Tetragonal Ga4GeP2Se from first principles

This crystal was built from Ga4GeSb2Se (I-42m) by replacing Sb by P.

r2SCAN: meta-GGA DFT (our DFT code), gave the structure
G0W0@HSE06: many-body GW (VASP), at the r2SCAN geometry
PBEsol: plane-wave DFT (our DFT code), relaxed for itself

Computing times, on virtual CPUs of a shared Intel Xeon server
Method | k-points | One run
r2SCAN (our DFT code) | 8×8×8 | 3.1 min on 1 CPU
PBEsol (our DFT code) | 8×8×8 | 2.2 min on 1 CPU
MGGAC (VASP) | 8×8×8 | not given
HSE06 (our DFT code) | 8×8×8 | 2.1 min on 12 CPUs
G0W0@HSE06 (VASP) | 3×3×3 | not given
evGW@r2SCAN (VASP) | 3×3×3 | not given
One run is the wall time to compute the 8-atom cell from scratch, at fixed geometry with those k-points, plus any analysis of its bands, orbitals and charges, which differs between methods.

The G0W0@HSE06 k-mesh misses a band edge, which was reached by a step of 0.42 eV along the r2SCAN bands. The formation energy's elemental references include orthorhombic P.

data_Ga4GeP2Se
_symmetry_space_group_name_H-M 'I-42m'
_symmetry_Int_Tables_number 121
_cell_length_a 5.577
_cell_length_b 5.577
_cell_length_c 11.262
_cell_angle_alpha 90
_cell_angle_beta 90
_cell_angle_gamma 90
loop_
_atom_site_label
_atom_site_fract_x
_atom_site_fract_y
_atom_site_fract_z
Ga1 0.2609 0.2609 0.3689
Ge1 0 0 0
Se1 0 0 0.5
P1 0 0.5 0.25

Ga has 1 Ge at 2.39, 2 P at 2.39 and 1 Se at 2.53 Å.

At 0 K, r2SCAN finds no imaginary vibration at the zone centre.

Band gap (eV): r2SCAN gives 1.31, G0W0@HSE06 gives 1.75, PBEsol gives 0.93
Formation energy (eV/atom): r2SCAN gives −0.426, PBEsol gives −0.326
Volume per atom (Å³): r2SCAN gives 21.89, PBEsol gives 21.75
Harmonic-mean electron mass (m_e): r2SCAN gives 0.329
Harmonic-mean hole mass (m_e): r2SCAN gives 0.20

In r2SCAN the valence edge is mainly P p, Ge p and Se p; the conduction edge is mainly Ga p. evGW@r2SCAN tends to overestimate gaps. The self-consistent evGW@r2SCAN in the program VASP gives a band gap of 1.73 eV.